Ba2VGe2O8 (P4bm)

The starting structure is that of Sr2TiSi2O8 (P4bm), with Ti replaced by V, Sr replaced by Ba, and Si replaced by Ge.

VASP relaxed the atoms and the lattice in PBE+U, with PBE PAW potentials (O, V_pv, Ge_d, Ba_sv_GW), a 520 eV cutoff, Gaussian smearing of 0.05 eV, U = 3.25 eV on V d and 3×3×4 k-points along the computed cell's own vectors. r2SCAN was run once at that geometry, with no U, from the same starting spins. The spins are collinear and spin–orbit coupling is left out, so no moment has an orbital part. An atom's moment is the part within a sphere round it, so the atoms' moments needn't add up to the cell's. In a test, such moments on V to Ni lay typically 0.2 to 0.4 μB from measured ordered moments. In a test, a search of spin orders like the one below ended with antiparallel spins for three in four known antiferromagnets, and with parallel ones for seven in eight ferromagnets.

Computing times, on virtual CPUs of a shared server
Method | k-points | Work | Runs | Total CPU time
PBE+U (VASP) | 3×3×4 | 1 cell of 26 atoms, relaxed | 3 | 89 min
r2SCAN (VASP) | 3×3×4 | 1 cell of 26 atoms, fixed geometry | 1 | 68 min
A total includes any relaxation, mostly from another method's geometry, and further runs for band edges, spin states, other properties or references, whose cells and meshes can differ.

The PBE+U formation energy is against the pure elements, each relaxed by the same method but with no U on V. It includes the fitted corrections of Wang et al. (2021) that the Materials Project uses: −0.687 eV for each O and −1.700 eV for each V. In a test on known compounds, such values lay typically 0.05 eV per atom from measured enthalpies, and over 0.18 in one case of ten. It doesn't show whether the crystal is stable against other compounds.

Net spin moment of the 26-atom cell: PBE+U gives 2.00 μB, r2SCAN gives 2.00 μB
Formation energy: PBE+U gives −2.679 eV/atom
Volume: PBE+U gives 16.34 Å³ per atom

In PBE+U the state given has parallel spins, and a gap at the computed k-points. Its spins started with sizes of 3 μB on V. The crystal was first relaxed from a start with parallel spins, and one other pattern of signs was then tried at that geometry. The first state is the one given. The other had antiparallel spins that cancel, and lay within 1 meV per atom of V of it, above or below. So small a difference leaves the true order open. The relaxation kept the symmetry of the atoms and their starting spins. Any distortions of under 0.02 Å were then averaged out.

The crystal is tetragonal, P4bm (No. 100), with a = 8.809 Å, c = 5.473 Å. These and the sites are of the conventional cell, and the computed one has 26 atoms.

Element | Site | Position | Spin moment in PBE+U (μB) | Spin moment in r2SCAN (μB)
O | 2b | 0, 1/2, 0.6589 | 0.00 | 0.00
O | 4c | 0.1301, 0.3699, 0.2067 | 0.00 | 0.00
O | 8d | 0.0823, 0.1970, 0.6760 | 0.00 | 0.01
O | 2a | 0, 0, 0.2510 | −0.10 | −0.11
V | 2a | 0, 0, 0.5556 | 1.04 | 1.02
Ge | 4c | 0.1335, 0.3665, 0.5232 | 0.00 | 0.00
Ba | 4c | 0.3290, 0.1710, 0.9933 | 0.00 | 0.00